Relaxed structures: NaLuS2

In NaLuS2, one Lu atom in 7 was replaced by Sr or Bi. All runs used one cell of 28 atoms, in which the atoms and the lattice relaxed.

Sr substituting for Lu in NaLuS2 (R-3m), 1 in 7, relaxed in PBEsol (VASP):
{"group": "R-3", "cell": {"a": 10.304, "c": 19.774}, "sites": [["Lu", "18f", 0.0462, 0.809, 0.1669], ["Na", "3a", 0, 0, 0], ["Na", "18f", 0.0527, 0.8156, 0.665], ["S", "6c", 0, 0, 0.2408], ["S", "18f", 0.0449, 0.8088, 0.9075], ["S", "18f", 0.052, 0.7948, 0.4225], ["Sr", "3b", 0, 0, 0.5]]}

Sr substituting for Lu in NaLuS2 (R-3m), 1 in 7, relaxed in PBE (SIESTA):
{"group": "R-3", "cell": {"a": 10.45, "c": 20.115}, "sites": [["Lu", "18f", 0.0463, 0.2372, 0.667], ["Na", "3b", 0, 0, 0.5], ["Na", "18f", 0.0525, 0.2376, 0.1652], ["S", "6c", 0, 0, 0.2594], ["S", "18f", 0.0448, 0.236, 0.4072], ["S", "18f", 0.0518, 0.2573, 0.9228], ["Sr", "3a", 0, 0, 0]]}

Bi substituting for Lu in NaLuS2 (R-3m), 1 in 7, relaxed in PBEsol (VASP):
{"group": "R-3", "cell": {"a": 10.267, "c": 19.79}, "sites": [["Bi", "3b", 0, 0, 0.5], ["Lu", "18f", 0.0457, 0.8096, 0.1668], ["Na", "3a", 0, 0, 0], ["Na", "18f", 0.0524, 0.8142, 0.6656], ["S", "6c", 0, 0, 0.2415], ["S", "18f", 0.0455, 0.8085, 0.9077], ["S", "18f", 0.0505, 0.8021, 0.4237]]}

Bi substituting for Lu in NaLuS2 (R-3m), 1 in 7, relaxed in PBE (SIESTA):
{"group": "R-3", "cell": {"a": 10.417, "c": 20.131}, "sites": [["Bi", "3b", 0, 0, 0.5], ["Lu", "18f", 0.0455, 0.8096, 0.1668], ["Na", "3a", 0, 0, 0], ["Na", "18f", 0.053, 0.8145, 0.6655], ["S", "6c", 0, 0, 0.2412], ["S", "18f", 0.0452, 0.8084, 0.9073], ["S", "18f", 0.0507, 0.8009, 0.4237]]}
